Relaxed structures from a DFT study of interstitial Mo in Y3Al5O12 (Ia-3d)

They can include metastable forms and reference structures, such as a clean host or a free molecule. Learned potentials proposed many of the starting structures, and made any amorphous part.

A periodic cell (Al20MoO48Y12, charge +1, atomic moments summing to 0.9 μB), relaxed in r2SCAN:
81
Lattice="6.0052 6.0052 -6.0052 6.0052 6.0052 6.0052 6.0052 -6.0052 -6.0052" pbc="T T T"
Al 11.993 -0.004 -11.975
O 11.624 0.589 -10.212
Al 9.07 -2.932 -8.979
Al 10.504 -0.019 -8.996
Al 9.034 2.918 -8.954
O 13.199 2.354 -8.637
O 9.351 1.164 -8.388
Al 11.984 2.961 -7.516
O 8.354 3.309 -7.246
O 7.78 -0.413 -6.587
O 6.594 -4.205 -6.36
O 11.375 1.778 -6.364
O 12.621 4.159 -6.391
Al 11.967 5.876 -6.081
Al 9.022 -1.513 -5.962
Al 5.997 -0.049 -5.985
Al 11.941 0.023 -6.046
Y 8.963 1.471 -5.977
Al 8.949 4.456 -6.035
Y 14.996 4.475 -6.003
O 6.608 1.732 -5.609
O 10.232 -0.365 -5.367
O 7.771 5.612 -5.387
O 13.734 6.346 -5.398
O 8.375 -2.668 -4.783
O 9.575 3.356 -4.793
O 14.391 2.599 -4.74
Y 5.994 -3.025 -4.5
Al 6.015 3.001 -4.537
Y 11.97 3.018 -4.506
O 6.377 -0.666 -4.22
O 12.391 0.632 -4.169
O 11.613 5.357 -4.228
O 8.598 1.211 -3.621
O 15.385 4.788 -3.628
O 9.351 7.149 -3.606
O 4.806 2.416 -3.406
O 7.209 3.608 -3.389
O 13.157 8.311 -3.397
Al 7.525 -0.056 -3.027
Y 4.543 0.001 -3.018
Al 8.973 2.99 -3.009
Al 10.477 5.931 -3
Y 13.498 5.931 -2.978
Y 7.489 5.967 -3.008
Al 8.955 8.954 -3.002
Y 10.469 0.135 -2.887
O 4.765 -2.445 -2.644
O 10.778 2.429 -2.627
O 13.22 3.59 -2.622
O 8.679 -1.248 -2.405
O 9.34 4.754 -2.369
O 2.803 1.379 -2.267
O 6.394 0.528 -1.817
O 5.632 5.388 -1.777
O 11.619 6.516 -1.784
Y 6.006 2.943 -1.556
Al 11.994 3.015 -1.484
Y 11.877 8.807 -1.474
O 8.401 2.591 -1.226
O 3.663 3.438 -1.191
O 9.532 8.583 -1.2
O 4.178 -0.494 -0.676
O 10.194 0.366 -0.54
O 7.739 6.304 -0.53
O 11.361 4.192 -0.347
Y 2.969 1.471 0.018
Al 8.948 1.483 0.032
Y 9.016 4.474 -0.022
Al 8.961 7.464 0.044
O 5.256 1.566 0.184
O 6.539 3.941 0.345
O 11.399 10.197 0.312
O 10.221 6.357 0.591
O 9.521 2.643 1.255
Al 5.849 2.55 1.401
Mo 6.623 4.473 2.374
O 4.733 3.335 2.547
O 8.649 5.012 2.45
Al 7.594 6.403 3.137
O 6.45 5.622 4.258

A periodic cell (Al20MoO48Y12, charge +5, atomic moments summing to 0.9 μB), relaxed in r2SCAN:
81
Lattice="6.0052 6.0052 -6.0052 6.0052 6.0052 6.0052 6.0052 -6.0052 -6.0052" pbc="T T T"
O 11.589 0.57 -10.251
Al 9.049 -2.946 -9.004
Al 10.493 -0.016 -9.008
Al 9.083 2.928 -8.955
O 13.258 2.33 -8.712
O 9.411 1.195 -8.34
Al 12.076 2.903 -7.521
O 8.455 3.391 -7.192
O 7.914 -0.396 -6.596
O 12.707 4.143 -6.454
O 6.468 -4.231 -6.407
O 11.463 1.751 -6.317
O 10.175 5.758 -6.239
Al 12.371 5.874 -6.124
Al 9.123 -1.528 -6.004
Y 9.09 1.493 -5.991
Y 15.101 4.374 -6.02
Al 17.943 5.953 -6.003
Al 6.26 -0.078 -5.929
Al 8.94 4.489 -5.928
O 6.664 1.73 -5.608
O 10.313 -0.397 -5.352
O 7.714 5.643 -5.412
O 13.956 6.281 -5.421
O 8.41 -2.683 -4.867
O 14.347 2.739 -4.716
O 9.592 3.423 -4.702
Al 10.604 6.439 -4.558
Y 5.973 -3.04 -4.483
Al 6.016 2.93 -4.49
Y 11.976 3.099 -4.471
O 11.863 5.337 -4.298
O 6.372 -0.621 -4.19
O 8.675 1.144 -3.629
O 15.397 4.773 -3.599
O 9.418 7.16 -3.556
O 4.796 2.32 -3.372
O 7.244 3.555 -3.341
O 13.299 8.395 -3.349
Al 8.98 -2.961 -3.122
Y 7.402 5.91 -3.129
Y 4.571 -0.06 -2.964
Y 10.531 -0.06 -3.003
Al 7.552 -0.049 -3.009
Al 8.985 2.856 -3.006
Y 13.559 5.96 -2.967
O 10.782 2.396 -2.653
O 4.827 -2.411 -2.577
O 2.666 1.148 -2.482
O 13.244 3.589 -2.547
O 8.677 -1.269 -2.425
O 9.39 4.96 -2.152
O 6.411 0.564 -1.78
O 5.631 5.345 -1.822
O 11.72 6.639 -1.682
Y 6.002 2.94 -1.507
Al 11.936 3.064 -1.497
Mo 9.848 6.61 -1.474
Y 12.169 9.04 -1.476
O 9.638 8.455 -1.353
O 8.454 2.561 -1.208
O 3.681 3.33 -1.226
O 10.257 0.258 -0.691
O 7.797 6.372 -0.715
Y 2.631 1.578 -0.287
O 11.407 4.282 -0.319
Al 5.963 5.932 -0.099
Al 9.125 1.402 -0.025
Y 8.917 4.276 0.145
O 6.619 4.171 0.344
O 11.416 10.145 0.367
O 5.489 1.685 0.546
O 9.974 6.393 0.533
Al 8.295 7.132 0.792
O 9.671 2.526 1.236
Al 6.076 3.021 1.559
O 6.756 6.568 1.652
O 8.721 4.718 2.409
O 4.819 3.575 2.653
Al 7.568 5.856 3.071
O 6.394 5.353 4.212

A periodic cell (Al40MoO96Y24, charge +5, atomic moments summing to 0.9 μB), relaxed in r2SCAN:
161
Lattice="0 0 -12.0104 0 12.0104 0 12.0104 0 0" pbc="T T T"
Al 12.002 0.026 -11.995
Al 9.028 1.438 -12.008
Y 2.99 1.515 -12.004
Al 3.068 4.5 -11.978
Y 3.057 7.557 -12.008
Al 3.001 10.554 -12.007
Y 8.892 4.305 -11.855
Al 0.236 5.972 -11.934
O 11.367 10.209 -11.652
O 5.411 1.795 -11.64
O 6.599 4.231 -11.647
O 0.604 7.788 -11.621
O 9.923 6.434 -11.468
O 7.799 0.339 -11.412
O 4.272 5.662 -11.366
O 1.766 11.657 -11.406
Al 8.248 7.186 -11.214
O 9.627 2.562 -10.764
O 2.384 3.407 -10.782
O 3.591 9.413 -10.794
O 8.33 8.804 -10.744
Y 0.017 2.974 -10.488
Al 5.986 2.997 -10.498
Al 11.978 9.008 -10.504
Y 5.909 9.201 -10.503
O 6.737 6.61 -10.358
O 11.64 0.622 -10.218
O 0.339 5.467 -10.187
O 5.634 11.439 -10.221
O 3.368 1.236 -9.617
O 8.694 4.763 -9.597
O 2.631 7.231 -9.63
O 9.39 10.846 -9.609
O 7.235 2.435 -9.373
O 4.783 3.631 -9.377
O 10.761 8.376 -9.382
O 1.178 9.609 -9.363
Y 1.506 0.007 -9.007
Al 4.494 0.031 -8.999
Y 7.51 0.038 -8.999
Al 10.522 0.033 -8.991
Al 2.996 3.006 -9.002
Al 1.525 6.031 -8.998
Y 4.471 5.996 -9.006
Y 10.548 6 -8.974
Al 2.977 9.022 -9.011
Al 9.024 9.134 -9.02
Al 9.033 2.973 -8.948
Al 7.523 5.879 -8.93
O 4.783 8.379 -8.694
O 1.211 2.388 -8.646
O 10.801 3.661 -8.588
O 7.21 9.631 -8.596
O 8.635 7.184 -8.487
O 9.392 1.24 -8.358
O 2.641 4.816 -8.399
O 3.378 10.798 -8.412
O 5.641 0.627 -7.791
O 6.338 5.391 -7.799
O 0.357 6.607 -7.767
O 11.638 11.411 -7.778
Al 0.012 2.966 -7.501
Y 5.972 2.959 -7.5
Y 0.007 9.059 -7.503
Al 5.924 9.058 -7.537
O 3.609 2.639 -7.216
O 8.412 3.43 -7.199
O 2.391 8.643 -7.229
O 9.626 9.396 -7.247
O 4.221 6.372 -6.662
O 1.776 0.386 -6.6
O 7.803 11.669 -6.615
O 0.675 4.183 -6.421
O 6.489 7.802 -6.42
O 5.369 10.253 -6.384
O 11.385 1.808 -6.34
Y 8.648 7.629 -6.289
O 10.138 5.789 -6.224
Al 0.335 5.912 -6.102
Al 0.001 0.023 -5.997
Al 6.003 0.014 -6
Al 2.997 1.509 -5.992
Y 9.012 1.508 -5.989
Y 3.079 4.473 -5.969
Al 5.914 5.998 -6.011
Al 3.066 7.541 -6.03
Y 2.999 10.544 -6.007
Al 9.029 10.554 -6.03
Al 8.904 4.506 -5.923
O 6.633 1.796 -5.623
O 5.406 4.215 -5.621
O 0.6 10.227 -5.645
O 4.221 0.388 -5.39
O 7.703 5.692 -5.401
O 1.902 6.388 -5.408
O 11.429 7.745 -5.441
O 10.232 11.649 -5.38
O 8.395 9.361 -4.872
O 2.393 2.634 -4.765
O 3.621 8.667 -4.796
O 9.573 3.45 -4.7
Y 0.038 2.989 -4.471
Al 6.016 2.994 -4.491
Al 10.58 6.46 -4.538
Y 5.928 9.059 -4.508
Al 0.053 9.092 -4.446
O 11.839 5.36 -4.293
O 0.362 0.622 -4.197
O 5.556 6.625 -4.244
O 6.373 11.39 -4.221
O 8.642 1.194 -3.606
O 3.343 4.793 -3.596
O 2.622 10.807 -3.6
O 9.391 7.2 -3.538
O 4.798 2.415 -3.365
O 7.254 3.63 -3.353
O 1.236 8.41 -3.345
O 10.793 9.622 -3.341
Y 7.369 5.974 -3.122
Al 8.95 9.116 -3.121
Al 1.516 0.036 -2.994
Y 4.496 0.015 -3.001
Y 10.529 0.012 -2.989
Al 8.982 2.899 -3.002
Al 3.002 3.007 -2.979
Y 1.514 5.988 -2.964
Al 4.446 6.023 -3.015
Al 3.02 9.025 -3.006
Al 7.49 12.005 -3.008
O 7.226 8.41 -2.692
O 10.764 2.477 -2.6
O 1.218 3.635 -2.59
O 4.788 9.612 -2.621
O 2.641 1.239 -2.376
O 3.361 7.24 -2.372
O 8.63 10.786 -2.41
O 9.366 5.025 -2.13
O 6.382 0.633 -1.796
O 5.602 5.405 -1.828
O 0.391 11.426 -1.774
O 11.682 6.672 -1.671
Y 5.971 2.965 -1.504
Al 11.991 3.069 -1.469
Mo 9.818 6.676 -1.458
Al 6.026 9.009 -1.516
Y 0.156 9.15 -1.474
O 9.594 8.508 -1.343
O 8.426 2.618 -1.202
O 3.645 3.385 -1.195
O 2.412 9.403 -1.204
O 7.764 6.428 -0.716
O 10.227 0.336 -0.629
O 1.877 5.649 -0.586
O 4.221 11.667 -0.6
O 0.564 1.825 -0.357
O 6.609 10.246 -0.403
O 11.417 4.315 -0.311
O 5.449 7.802 -0.334
Al 5.93 5.971 -0.099
Al 6.005 0.026 -0.02
Y 8.989 10.495 -0.033

A periodic cell (Al20MoO48Y12, charge +5, atomic moments summing to 0.9 μB), relaxed in r2SCAN:
81
Lattice="6.0052 6.0052 -6.0052 6.0052 6.0052 6.0052 6.0052 -6.0052 -6.0052" pbc="T T T"
O 11.672 0.638 -10.203
Al 9.158 -2.843 -9.047
Al 10.526 0.048 -8.995
Al 9.144 3.006 -8.999
Al 14.952 2.985 -8.972
O 13.233 2.34 -8.637
O 9.361 1.249 -8.423
Al 12.053 2.991 -7.512
O 8.409 3.375 -7.252
O 7.779 -0.379 -6.654
O 6.59 -4.259 -6.585
O 12.643 4.245 -6.419
O 11.432 1.813 -6.336
Al 11.964 0.036 -6.09
Al 8.987 -1.499 -6.021
Al 6.032 0.051 -5.967
Y 8.988 1.519 -6.031
Al 8.979 4.512 -6.039
Y 14.98 4.508 -6.021
Al 5.935 5.935 -5.855
O 6.646 1.795 -5.61
O 7.756 5.674 -5.459
O 10.213 -0.353 -5.406
O 13.791 6.424 -5.401
O 8.381 -2.65 -4.799
O 9.587 3.385 -4.772
O 14.388 2.636 -4.732
Y 11.926 3.188 -4.609
Y 6.024 -2.986 -4.463
Al 6.012 3.01 -4.501
O 6.372 -0.595 -4.218
O 11.687 5.41 -4.223
O 8.625 1.243 -3.588
O 15.391 4.858 -3.624
O 9.414 7.214 -3.597
O 4.808 2.426 -3.365
O 7.184 3.676 -3.368
Y 10.31 -0.106 -3.08
Al 8.858 3.036 -3.064
Y 4.523 -0.016 -3.041
Al 7.456 0.032 -2.995
Y 7.531 6.011 -2.972
Al 10.542 5.999 -3.009
Y 13.551 6.055 -3.03
O 11.138 2.126 -2.671
O 4.859 -2.4 -2.638
O 13.25 3.447 -2.611
Mo 13.001 1.167 -2.459
O 8.556 -1.223 -2.401
O 9.497 4.709 -2.42
O 2.737 1.294 -2.34
O 6.354 0.659 -1.797
O 5.633 5.399 -1.78
O 11.687 6.639 -1.822
Y 6.004 3.004 -1.509
Al 11.907 3.227 -1.482
Y 11.912 8.896 -1.434
O 8.464 2.647 -1.253
O 3.634 3.379 -1.213
O 9.564 8.635 -1.2
O 4.218 -0.385 -0.615
O 10.263 0.328 -0.627
O 7.783 6.317 -0.571
O 11.391 4.289 -0.295
Al 6.024 -0.003 -0.065
Y 9.126 4.506 -0.051
Al 9.041 1.496 -0.024
Al 8.974 7.504 0.036
Y 3.107 1.487 0.128
O 5.358 1.729 0.317
O 11.403 10.202 0.346
O 6.559 4.23 0.584
O 10.252 6.428 0.587
O 9.671 2.604 1.194
Al 5.799 2.854 1.491
O 6.463 6.421 1.832
Al 7.105 4.723 2.303
O 8.805 4.757 2.298
O 7.161 2.771 2.621
O 4.728 3.62 2.646
O 6.464 5.374 4.01

A periodic cell (Al40MoO96Y24, charge +5, atomic moments summing to 0.9 μB), relaxed in r2SCAN:
161
Lattice="0 0 -12.0104 0 12.0104 0 12.0104 0 0" pbc="T T T"
Al 8.999 7.503 -11.973
Al 2.994 10.499 -12.001
O 5.328 1.718 -11.718
O 0.641 7.812 -11.627
O 11.374 10.231 -11.643
O 7.764 0.418 -11.371
O 6.524 4.226 -11.415
O 4.226 5.649 -11.402
O 10.261 6.407 -11.408
O 1.783 11.622 -11.389
O 9.649 2.62 -10.805
O 2.42 3.36 -10.797
O 3.616 9.359 -10.753
O 8.385 8.633 -10.731
Y 5.954 9.178 -10.613
Al 5.754 2.836 -10.533
Y 0.038 2.991 -10.524
Al 11.999 9.025 -10.529
O 11.663 0.62 -10.222
O 0.367 5.411 -10.227
O 6.472 6.418 -10.165
O 5.676 11.396 -10.214
Al 7.1 4.704 -9.729
O 8.796 4.761 -9.702
O 3.407 1.21 -9.608
O 2.622 7.233 -9.58
O 9.367 10.857 -9.605
O 7.136 2.756 -9.402
O 4.734 3.63 -9.352
O 10.799 8.423 -9.382
O 1.174 9.643 -9.369
Y 4.293 5.887 -9.074
Al 2.847 9.038 -9.052
Y 1.498 0.006 -9.007
Y 7.542 0.04 -9.018
Al 10.533 0.05 -9.007
Al 2.943 2.965 -8.992
Al 9.154 3.009 -8.995
Al 1.445 6.025 -8.991
Y 10.543 5.976 -9.046
Al 9.157 9.159 -9.04
Al 4.51 11.997 -9.016
O 5.148 8.105 -8.675
O 1.222 2.36 -8.636
O 10.859 3.615 -8.632
O 7.23 9.445 -8.602
O 9.344 1.246 -8.442
O 2.552 4.777 -8.397
Mo 6.997 7.159 -8.437
O 3.484 10.699 -8.423
O 8.736 7.295 -8.338
O 6.476 5.356 -8.01
O 5.668 0.616 -7.823
O 0.346 6.647 -7.786
O 11.629 11.411 -7.793
Al 0.034 2.99 -7.49
Y 12.007 9.017 -7.48
Al 5.875 9.225 -7.475
Y 5.926 2.881 -7.431
O 8.405 3.383 -7.259
O 2.507 8.621 -7.256
O 3.602 2.628 -7.22
O 9.626 9.371 -7.209
O 7.77 11.61 -6.65
O 1.796 0.351 -6.634
O 10.23 5.652 -6.631
O 4.286 6.321 -6.619
O 6.571 7.749 -6.579
O 11.397 1.785 -6.378
O 0.626 4.216 -6.37
O 5.35 10.276 -6.284
Al 6.016 0.021 -5.95
Al 12.004 0.003 -6.005
Al 2.987 1.491 -5.998
Y 9.027 1.512 -5.986
Y 2.964 4.478 -5.974
Al 9.002 4.517 -6.042
Al 0.03 5.991 -6.008
Al 3.054 7.484 -6.012
Al 8.996 10.511 -5.995
Y 2.965 10.513 -5.945
Al 5.951 5.928 -5.826
Y 9.207 7.516 -5.815
O 6.627 1.77 -5.616
O 5.447 4.185 -5.65
O 11.443 7.792 -5.608
O 0.621 10.216 -5.643
O 7.777 5.695 -5.471
O 4.225 0.387 -5.4
O 1.819 6.374 -5.428
O 10.21 11.64 -5.398
O 2.401 2.628 -4.785
O 9.594 3.397 -4.807
O 3.651 8.612 -4.79
O 8.366 9.358 -4.794
Y 0 3.002 -4.497
Al 6.035 2.984 -4.478
Al 0.037 9.02 -4.48
Y 6.003 9.03 -4.434
O 0.379 0.597 -4.226
O 11.661 5.41 -4.228
O 5.658 6.626 -4.182
O 6.39 11.397 -4.207
O 8.643 1.231 -3.612
O 3.403 4.789 -3.627
O 9.403 7.22 -3.579
O 2.649 10.784 -3.606
O 4.816 2.395 -3.358
O 7.231 3.643 -3.37
O 1.246 8.4 -3.363
O 10.795 9.597 -3.373
Y 4.505 0.004 -2.998
Al 7.525 0.008 -3.004
Y 10.524 0.008 -3.006
Al 3.011 3.002 -3.005
Al 9.019 3.006 -3.019
Y 1.518 6.007 -3.009
Al 4.508 5.994 -2.979
Y 7.551 6.002 -2.963
Al 10.556 6.005 -2.994
Al 3.014 8.998 -2.994
Al 9.018 9.022 -2.969
Al 1.506 12.003 -3.004
O 10.795 2.413 -2.63
O 1.238 3.615 -2.638
O 7.236 8.374 -2.623
O 4.815 9.602 -2.634
O 2.644 1.21 -2.399
O 9.408 4.799 -2.402
O 3.404 7.217 -2.367
O 8.645 10.795 -2.398
O 6.391 0.618 -1.796
O 5.656 5.381 -1.77
O 11.67 6.623 -1.781
O 0.375 11.399 -1.785
Al 0.027 2.998 -1.517
Y 6.016 2.988 -1.53
Y 0.008 9.013 -1.504
Al 6.031 9.003 -1.514
O 8.377 2.668 -1.206
O 3.635 3.379 -1.22
O 9.583 8.635 -1.188
O 2.416 9.367 -1.205
O 10.207 0.375 -0.611
O 1.803 5.646 -0.601
O 4.228 11.596 -0.599
O 7.79 6.317 -0.538
O 0.612 1.78 -0.379
O 11.452 4.228 -0.38
O 6.639 10.244 -0.409
O 5.452 7.811 -0.325
Y 2.95 1.473 -0.062
Y 9.206 4.493 -0.096
Al 5.971 6.031 -0.081
Al 6.013 12.008 -0.059
Al 9.001 1.515 -0.008
Al 2.998 4.495 -0.018
Al 0.032 6.034 -0.006
Y 2.977 7.509 -0.032
Y 9.028 10.531 -0.042
Al 12.004 12.009 -0.007

A periodic cell (Al20MoO48Y12, charge +5, atomic moments summing to 0.9 μB), relaxed in r2SCAN:
81
Lattice="6.0052 6.0052 -6.0052 6.0052 6.0052 6.0052 6.0052 -6.0052 -6.0052" pbc="T T T"
O 11.734 0.628 -10.306
Al 10.565 0.152 -9.202
O 13.226 2.349 -8.645
O 9.316 0.933 -8.201
O 11.373 -0.623 -7.765
Al 12.01 2.981 -7.54
Mo 9.372 -1.088 -7.337
O 8.437 3.394 -7.282
O 12.644 4.226 -6.458
O 6.62 -4.242 -6.444
O 7.811 -0.425 -6.418
O 11.388 1.767 -6.376
Al 9.034 4.549 -6.067
Y 15.022 4.473 -6.073
Y 8.977 1.679 -5.963
O 6.627 1.805 -5.697
O 10.003 -0.483 -5.532
O 13.82 6.337 -5.473
O 7.815 5.637 -5.435
O 14.385 2.635 -4.861
O 8.322 -2.785 -4.798
Al 8.347 -1.08 -4.756
O 9.641 3.447 -4.818
Y 12.022 3.02 -4.567
Y 5.977 -3.11 -4.534
Al 6.028 3.029 -4.549
O 12.341 0.579 -4.255
O 11.634 5.344 -4.271
O 6.606 -0.542 -4.249
O 8.703 1.28 -3.653
O 9.395 7.158 -3.635
O 4.825 2.342 -3.456
O 15.459 4.791 -3.479
O 7.236 3.632 -3.387
O 13.248 8.462 -3.422
Y 13.423 6.19 -3.277
Y 4.524 -0.02 -3.041
Al 9.079 3.075 -3.025
Y 7.567 5.987 -3.048
Al 10.527 5.96 -3.028
Al 9.029 8.885 -3.037
Y 10.6 0.107 -2.91
Al 7.519 0.227 -2.889
O 8.65 -1.139 -2.804
O 4.774 -2.45 -2.681
O 10.913 2.495 -2.67
O 2.643 1.173 -2.484
O 13.491 3.743 -2.457
O 9.398 4.79 -2.376
O 11.7 6.602 -1.86
O 6.339 0.657 -1.763
Y 6.138 2.913 -1.524
Al 12.111 3.072 -1.493
Y 12.001 9.04 -1.547
O 8.462 2.598 -1.261
O 3.789 3.174 -1.348
O 9.588 8.664 -1.27
O 4.23 -0.353 -0.689
O 10.225 0.331 -0.665
O 7.779 6.344 -0.674
O 11.448 4.242 -0.33
Al 11.931 6.069 -0.072
Al 8.994 7.49 -0.082
Al 5.962 -0.022 -0.041
Y 2.994 1.484 -0.008
Al 9.037 1.48 -0.038
Y 9.034 4.483 -0.039
Al 6.076 6.028 -0.001
O 6.575 4.237 0.292
O 11.386 10.243 0.345
O 5.424 1.765 0.382
O 10.223 6.386 0.556
O 9.606 2.516 1.264
Al 5.971 3.044 1.458
O 8.665 4.814 2.289
O 4.766 3.62 2.601
Al 9.048 8.8 2.817
Al 8.97 3.141 2.944
Al 7.515 5.977 2.933
O 6.425 5.372 4.178
Al 6.072 5.985 5.934

A periodic cell (Al20MoO48Y12, charge +6), relaxed in HSE06:
81
Lattice="6.0052 6.0052 -6.0052 6.0052 6.0052 6.0052 6.0052 -6.0052 -6.0052" pbc="T T T"
O 11.662 0.565 -10.145
Al 9.045 -2.905 -8.981
Al 10.484 -0.054 -8.977
O 13.206 2.391 -8.577
O 9.336 1.157 -8.408
Al 11.943 3.003 -7.496
O 8.366 3.483 -7.426
O 7.775 -0.36 -6.679
O 11.352 1.755 -6.399
O 6.603 -4.303 -6.329
O 12.527 4.208 -6.303
Al 8.944 -1.473 -6.011
Al 6.062 -0.062 -6.012
Al 11.857 -0.064 -5.986
Y 8.987 1.483 -5.992
Y 14.983 4.479 -6.009
Al 17.811 6.038 -5.852
O 6.602 1.778 -5.659
O 7.956 5.547 -5.593
O 10.134 -0.368 -5.382
O 13.764 6.324 -5.332
Al 9.622 4.84 -5.225
O 8.365 -2.586 -4.762
O 9.603 3.225 -4.751
Y 6.027 -3.005 -4.491
Y 11.905 2.896 -4.485
Al 6.015 3.003 -4.501
O 11.172 5.376 -4.412
O 6.446 -0.64 -4.233
O 12.197 0.621 -4.221
O 15.357 4.765 -3.65
O 8.645 1.162 -3.601
O 9.274 7.213 -3.607
O 7.21 3.622 -3.366
O 13.22 8.361 -3.365
O 4.765 2.378 -3.35
Y 4.704 0.036 -3.124
Al 15.06 8.816 -3.144
Al 8.955 -2.962 -2.984
Al 7.553 -0.05 -2.991
Y 10.481 -0.01 -2.989
Al 8.946 2.9 -2.969
Y 13.507 5.985 -2.977
Al 10.417 6.06 -2.93
Y 7.421 6.055 -2.83
O 4.737 -2.421 -2.686
O 13.211 3.548 -2.696
O 10.756 2.372 -2.577
O 2.513 0.958 -2.372
O 9.297 4.812 -2.407
O 8.644 -1.241 -2.32
O 6.384 0.554 -1.792
O 11.618 6.574 -1.812
O 5.6 5.367 -1.742
Mo 2.157 -0.757 -1.571
Al 12.028 2.933 -1.493
Y 6.017 3.012 -1.492
Y 11.867 8.848 -1.507
O 8.34 2.577 -1.218
O 3.536 3.348 -1.206
O 9.608 8.622 -1.212
O 3.991 -0.418 -0.817
O 10.155 0.315 -0.575
O 11.441 4.179 -0.377
O 7.822 6.309 -0.264
Y 9.103 4.393 -0.134
Al 9.15 7.454 -0.067
Al 6.115 0.045 -0.045
Al 8.942 1.457 -0.006
Y 3.047 1.68 0.15
O 5.38 1.744 0.357
O 6.576 4.201 0.383
O 11.379 10.211 0.366
O 10.259 6.294 0.629
O 9.604 2.608 1.156
O 8.409 8.267 1.361
Al 5.998 2.992 1.51
Al 7.88 6.548 1.899
O 8.555 4.902 2.491
O 4.773 3.58 2.656
O 6.405 5.347 4.373

A periodic cell (Al20MoO48Y12, charge +5, net moment 1 μB), relaxed in HSE06:
81
Lattice="6.0052 6.0052 -6.0052 6.0052 6.0052 6.0052 6.0052 -6.0052 -6.0052" pbc="T T T"
O 11.588 0.559 -10.141
O 12.998 2.146 -8.634
O 9.399 1.377 -8.375
Mo 11.16 1.338 -8.302
Al 12.574 3.69 -7.82
O 8.402 3.386 -7.225
O 7.808 -0.344 -6.622
O 11.419 1.657 -6.468
O 6.575 -4.191 -6.39
O 12.627 4.288 -6.239
Al 9.019 -1.488 -6.018
Al 9.045 4.513 -6.023
Y 14.907 4.521 -5.951
Y 8.92 1.5 -5.878
Al 11.976 6.064 -5.927
O 6.649 1.784 -5.66
O 10.237 -0.357 -5.385
O 7.804 5.66 -5.41
O 13.778 6.445 -5.392
O 5.426 4.305 -5.349
O 8.405 -2.64 -4.773
O 14.37 2.611 -4.794
O 9.615 3.357 -4.791
Y 6.038 -2.873 -4.672
Al 6.165 2.905 -4.483
Y 11.994 3.016 -4.529
O 6.305 -0.578 -4.258
O 12.362 0.617 -4.159
O 11.665 5.426 -4.186
O 15.228 4.786 -3.677
Al 4.911 4.907 -3.656
O 8.639 1.171 -3.58
O 9.407 7.224 -3.586
O 4.834 2.74 -3.347
O 7.275 3.619 -3.332
O 13.185 8.461 -3.344
Al 7.427 0.05 -3.064
Y 7.718 5.889 -3.094
Y 10.533 0.037 -2.991
Y 4.452 0.092 -3.049
Al 9.075 2.996 -2.96
Al 14.896 3.02 -2.981
Al 10.574 6.028 -2.972
Y 13.512 6.022 -3.017
O 10.794 2.346 -2.657
O 13.17 3.628 -2.668
O 4.955 -2.489 -2.602
O 8.132 -1.454 -2.382
O 2.647 1.255 -2.395
O 9.463 4.784 -2.387
O 5.572 5.459 -1.982
O 6.315 0.626 -1.828
O 11.67 6.691 -1.784
Al 11.979 3.015 -1.552
Y 12.014 9.026 -1.492
Y 6.087 2.905 -1.423
O 8.444 2.641 -1.199
O 3.596 3.392 -1.227
O 9.543 8.702 -1.233
O 4.232 -0.348 -0.625
O 10.206 0.307 -0.594
O 7.764 6.327 -0.607
O 11.389 4.251 -0.433
Al 12.055 0.058 -0.071
Al 11.989 6.024 -0.059
Y 3.027 1.521 -0.036
Al 9.037 1.517 0.037
Y 9.039 4.526 -0.022
Al 8.966 7.515 -0.024
Al 6.065 5.937 0.173
O 5.362 1.811 0.405
O 6.598 4.201 0.363
O 10.223 6.434 0.593
O 9.627 2.682 1.261
Al 5.963 3.03 1.524
O 8.656 4.865 2.409
O 4.768 3.691 2.67
Al 3.112 2.963 2.939
Al 8.863 3.157 2.96
Al 7.505 6.044 3.051
O 6.371 5.384 4.242

A periodic cell (Al20MoO48Y12, charge +4, net moment 2 μB), relaxed in HSE06:
81
Lattice="6.0052 6.0052 -6.0052 6.0052 6.0052 6.0052 6.0052 -6.0052 -6.0052" pbc="T T T"
O 11.634 0.721 -10.179
Al 10.874 -0.819 -9.653
O 13.184 2.281 -8.641
O 9.363 1.337 -8.405
Mo 11.228 1.505 -8.247
Al 12.655 3.808 -7.866
O 8.391 3.39 -7.226
O 7.791 -0.35 -6.611
O 6.596 -4.189 -6.421
O 11.415 1.682 -6.385
O 12.668 4.286 -6.242
Al 9.015 -1.498 -6.036
Al 9.031 4.512 -6.017
Y 8.915 1.507 -5.922
Y 14.935 4.511 -5.931
Al 11.991 6.055 -5.922
O 6.61 1.816 -5.658
O 10.222 -0.369 -5.4
O 7.791 5.658 -5.407
O 13.797 6.433 -5.365
O 5.383 4.364 -5.241
O 8.406 -2.642 -4.795
O 14.367 2.588 -4.795
O 9.608 3.36 -4.797
Y 6.051 -2.887 -4.685
Y 11.993 3.012 -4.537
Al 6.081 2.911 -4.445
O 6.322 -0.567 -4.257
O 12.349 0.574 -4.159
O 11.675 5.406 -4.187
O 15.246 4.735 -3.665
O 8.651 1.195 -3.611
O 9.421 7.204 -3.601
O 4.8 2.45 -3.34
O 7.253 3.585 -3.326
O 13.153 8.447 -3.348
Al 7.439 0.098 -3.078
Al 9.071 8.936 -3.058
Y 10.505 0.013 -3.002
Y 4.451 0.088 -3.04
Al 9.057 2.994 -2.974
Al 14.923 2.965 -2.989
Y 7.685 5.906 -3.048
Al 10.569 6.006 -2.983
Y 13.538 6.005 -2.989
O 10.791 2.348 -2.664
O 13.187 3.612 -2.673
O 5.017 -2.411 -2.597
O 8.23 -1.356 -2.383
O 2.608 1.213 -2.375
O 9.443 4.777 -2.39
O 5.593 5.423 -2.012
O 6.336 0.576 -1.802
O 11.665 6.67 -1.788
Al 11.983 3.012 -1.566
Y 6.04 2.923 -1.453
Y 11.999 9.009 -1.503
O 8.433 2.624 -1.201
O 3.602 3.369 -1.236
O 9.581 8.705 -1.211
O 4.232 -0.356 -0.607
O 10.213 0.314 -0.579
O 7.754 6.329 -0.617
O 11.39 4.241 -0.439
Al 12.061 0.082 -0.071
Al 11.976 6.025 -0.055
Y 3.027 1.507 -0.03
Al 9.033 1.516 0.038
Y 9.023 4.51 -0.019
Al 8.966 7.504 -0.029
Al 6.039 5.927 0.145
O 5.369 1.802 0.389
O 6.582 4.193 0.354
O 10.205 6.396 0.573
O 9.618 2.688 1.254
Al 5.943 3.023 1.514
O 8.647 4.826 2.418
O 4.744 3.669 2.66
Al 8.844 3.092 2.963
Al 7.487 5.999 3.053
O 6.341 5.355 4.253
